Relaxed structures: CaNiIn2

Films of CaNiIn2 with (001) faces were cut to different thicknesses. Each has the bulk's composition, and bare surfaces. The in-plane lattice was held at the bulk's, and all atoms relaxed.

CaNiIn2 (Cmcm), relaxed in r2SCAN:
{"group": "Cmcm", "cell": {"a": 4.31, "b": 10.48, "c": 7.551}, "sites": [["Ca", "4c", 0, 0.0598, 0.75], ["In", "8f", 0, 0.3482, 0.5527], ["Ni", "4c", 0, 0.2183, 0.25]]}

CaNiIn2 (Cmcm), relaxed in PBEsol:
{"group": "Cmcm", "cell": {"a": 4.275, "b": 10.335, "c": 7.509}, "sites": [["Ca", "4c", 0, 0.0609, 0.75], ["In", "8f", 0, 0.35, 0.5524], ["Ni", "4c", 0, 0.2185, 0.25]]}

The (001) surface of CaNiIn2 (Cmcm), 3.8 Å film, relaxed in r2SCAN:
4
Lattice="5.6661 0.0115 0 -1.6472 3.9826 0 0 0 15.9674" pbc="T T F"
In 0.693 2.619 6.547
Ni 1.986 0.821 7.984
Ca 3.432 3.751 7.984
In 0.693 2.619 9.42

The (001) surface of CaNiIn2 (Cmcm), 3.8 Å film, relaxed in PBEsol:
4
Lattice="5.592 -0.0001 0 -1.6338 3.9502 0 0 0 15.9674" pbc="T T F"
In 0.67 2.59 6.525
Ni 1.98 0.819 7.984
Ca 3.375 3.709 7.984
In 0.67 2.59 9.442

The (001) surface of CaNiIn2 (Cmcm), 7.5 Å film, relaxed in r2SCAN:
8
Lattice="5.6661 0.0115 0 -1.6472 3.9826 0 0 0 19.7215" pbc="T T F"
In 0.739 2.638 6.588
Ca 3.465 3.765 7.826
Ni 2.082 0.861 7.949
In 0.637 2.596 9.57
In 3.381 1.399 10.151
Ni 1.937 3.133 11.773
Ca 0.554 0.229 11.895
In 3.28 1.356 13.133

The (001) surface of CaNiIn2 (Cmcm), 7.5 Å film, relaxed in PBEsol:
8
Lattice="5.592 -0.0001 0 -1.6338 3.9502 0 0 0 19.7215" pbc="T T F"
In 0.709 2.606 6.576
Ca 3.405 3.721 7.844
Ni 2.068 0.855 7.946
In 0.609 2.565 9.56
In 3.35 1.385 10.161
Ni 1.891 3.095 11.775
Ca 0.553 0.229 11.878
In 3.249 1.344 13.145

The (001) surface of CaNiIn2 (Cmcm), 11.3 Å film, relaxed in r2SCAN:
12
Lattice="5.6661 0.0115 0 -1.6472 3.9826 0 0 0 23.4757" pbc="T T F"
In 0.712 2.626 6.521
Ca 3.437 3.753 7.849
Ni 2.049 0.847 7.933
In 0.656 2.603 9.491
In 3.365 1.392 10.223
Ca 0.554 0.229 11.738
Ni 1.89 3.114 11.738
In 3.365 1.392 13.253
In 0.656 2.603 13.985
Ni 2.049 0.847 15.543
Ca 3.437 3.753 15.626
In 0.712 2.626 16.955

The (001) surface of CaNiIn2 (Cmcm), 11.3 Å film, relaxed in PBEsol:
12
Lattice="5.592 -0.0001 0 -1.6338 3.9502 0 0 0 23.4757" pbc="T T F"
In 0.679 2.594 6.527
Ni 2.033 0.841 7.947
Ca 3.376 3.709 7.881
In 0.626 2.572 9.499
In 3.337 1.38 10.23
Ca 0.563 0.233 11.738
Ni 1.863 3.084 11.738
In 3.337 1.38 13.245
In 0.626 2.572 13.977
Ni 2.033 0.841 15.529
Ca 3.376 3.709 15.594
In 0.679 2.594 16.949

The (001) surface of CaNiIn2 (Cmcm), 15.0 Å film, relaxed in r2SCAN:
16
Lattice="5.6661 0.0115 0 -1.6472 3.9826 0 0 0 27.2298" pbc="T T F"
In 0.748 2.641 6.523
Ca 3.463 3.764 7.835
Ni 2.075 0.858 7.924
In 0.654 2.602 9.497
In 3.373 1.395 10.207
Ni 1.91 3.122 11.736
Ca 0.575 0.238 11.763
In 3.377 1.397 13.209
In 0.642 2.598 14.021
Ni 2.109 0.872 15.494
Ca 3.444 3.756 15.467
In 0.646 2.599 17.023
In 3.365 1.392 17.733
Ni 1.944 3.136 19.306
Ca 0.556 0.23 19.395
In 3.271 1.353 20.707

The (001) surface of CaNiIn2 (Cmcm), 15.0 Å film, relaxed in PBEsol:
16
Lattice="5.592 -0.0001 0 -1.6338 3.9502 0 0 0 27.2298" pbc="T T F"
In 0.694 2.6 6.539
Ca 3.387 3.714 7.876
Ni 2.046 0.846 7.95
In 0.622 2.57 9.511
In 3.342 1.382 10.225
Ni 1.878 3.09 11.743
Ca 0.578 0.239 11.768
In 3.345 1.384 13.215
In 0.613 2.567 14.015
Ni 2.08 0.86 15.487
Ca 3.381 3.711 15.462
In 0.616 2.568 17.005
In 3.336 1.38 17.718
Ni 1.913 3.104 19.28
Ca 0.571 0.236 19.354
In 3.264 1.35 20.691
